Relaxed structures: Fe5Si3

In Fe5Si3, one Fe atom in 20 (8-fold site) was replaced by V, Nb or Ir. All runs used one cell of 32 atoms, in which the atoms and the lattice relaxed.

V substituting for Fe (8-fold site) in Fe5Si3 (P63/mcm), 1 in 20, spin-polarized, relaxed in PBEsol:
{"group": "P312", "cell": {"a": 6.64, "c": 9.271}, "sites": [["Fe", "1d", "1/3", "2/3", 0.5], ["Fe", "1e", "2/3", "1/3", 0], ["Fe", "1f", "2/3", "1/3", 0.5], ["Fe", "2h", "1/3", "2/3", 0.2458], ["Fe", "2i", "2/3", "1/3", 0.2524], ["Fe", "6l", 0.0047, 0.2446, 0.1241], ["Fe", "6l", 0.2402, 0.0004, 0.6242], ["Si", "6l", 0.0023, 0.3961, 0.3756], ["Si", "6l", 0.396, 0.0087, 0.8695], ["V", "1c", "1/3", "2/3", 0]]}

Nb substituting for Fe (8-fold site) in Fe5Si3 (P63/mcm), 1 in 20, spin-polarized, relaxed in PBEsol:
{"group": "P312", "cell": {"a": 6.663, "c": 9.41}, "sites": [["Fe", "1d", "1/3", "2/3", 0.5], ["Fe", "1e", "2/3", "1/3", 0], ["Fe", "1f", "2/3", "1/3", 0.5], ["Fe", "2h", "1/3", "2/3", 0.2524], ["Fe", "2i", "2/3", "1/3", 0.2561], ["Fe", "6l", 0.0076, 0.2463, 0.1263], ["Fe", "6l", 0.2401, 0.0008, 0.6213], ["Nb", "1c", "1/3", "2/3", 0], ["Si", "6l", 0.0021, 0.3955, 0.3773], ["Si", "6l", 0.3975, 0.0164, 0.8612]]}

Ir substituting for Fe (8-fold site) in Fe5Si3 (P63/mcm), 1 in 20, spin-polarized, relaxed in PBEsol:
{"group": "P312", "cell": {"a": 6.637, "c": 9.371}, "sites": [["Fe", "1d", "1/3", "2/3", 0.5], ["Fe", "1e", "2/3", "1/3", 0], ["Fe", "1f", "2/3", "1/3", 0.5], ["Fe", "2h", "1/3", "2/3", 0.2597], ["Fe", "2i", "2/3", "1/3", 0.2522], ["Fe", "6l", 0.0018, 0.2402, 0.1278], ["Fe", "6l", 0.2386, 0, 0.6228], ["Ir", "1c", "1/3", "2/3", 0], ["Si", "6l", 0.3952, 0.0014, 0.3764], ["Si", "6l", 0.3969, 0.0071, 0.8683]]}
